Crystal record: CoAg2Cu (Ama2)

The starting structure is that of Co (P6_3/mmc), with 1/2 of the Co replaced by Ag and 1/4 of the Co replaced by Cu in one ordered arrangement.

How was it computed?
Structure relaxed by PBEsol in the program VASP. Relaxed separately: the machine-learned potential SevenNet-l3i5.

Computing times, on virtual CPUs of a shared server
Method | k-points | One run
PBEsol (VASP) | 8×7×7 | 2.1 min on 6 CPUs
SevenNet-l3i5 | n/a | under 1 s on 1 CPU
One run is the wall time to compute the 8-atom cell from scratch, at fixed geometry with those k-points, plus any analysis of its bands, orbitals and charges, which differs between methods.

The density of states is a broadened average over interpolated bands, and can be 20% or more from the value at the Fermi level itself. Bulk CoAg2Cu was computed with parallel spins. At its relaxed geometry under PBEsol, one antiparallel start ends about 190 meV per magnetic atom higher, and no other order was tried.

What does the calculation predict?
Property | Method and value
Formation energy (eV/atom) | PBEsol gives 0.297, SevenNet-l3i5 gives 0.266
Spin moment per atom (μB) | PBEsol gives 0.35
Volume per atom (Å³) | PBEsol gives 13.94, SevenNet-l3i5 gives 14.90
Density of states at E_F (states/eV per atom) | PBEsol gives 0.73

It has no band gap in PBEsol, and the states at the Fermi level are mainly Co d.

What is known of its stability?
At 0 K, SevenNet-l3i5 finds it unstable, with imaginary vibration at the zone centre (down to 60i cm⁻¹). In PBEsol it is unstable against its elements.

Where are the atoms?
The crystal is orthorhombic (Ama2). Its primitive cell in POSCAR format:
CoAg2Cu
1.0
4.3219 0 0
0 4.7747 2.7021
0 -4.7747 2.7021
Co Cu Ag
2 2 4
Direct
0.75 0.82 0.6948
0.25 0.6948 0.82
0.25 0.1514 0.8259
0.75 0.8259 0.1514
0.75 0.333 0.1675
0.25 0.6796 0.3277
0.25 0.1675 0.333
0.75 0.3277 0.6796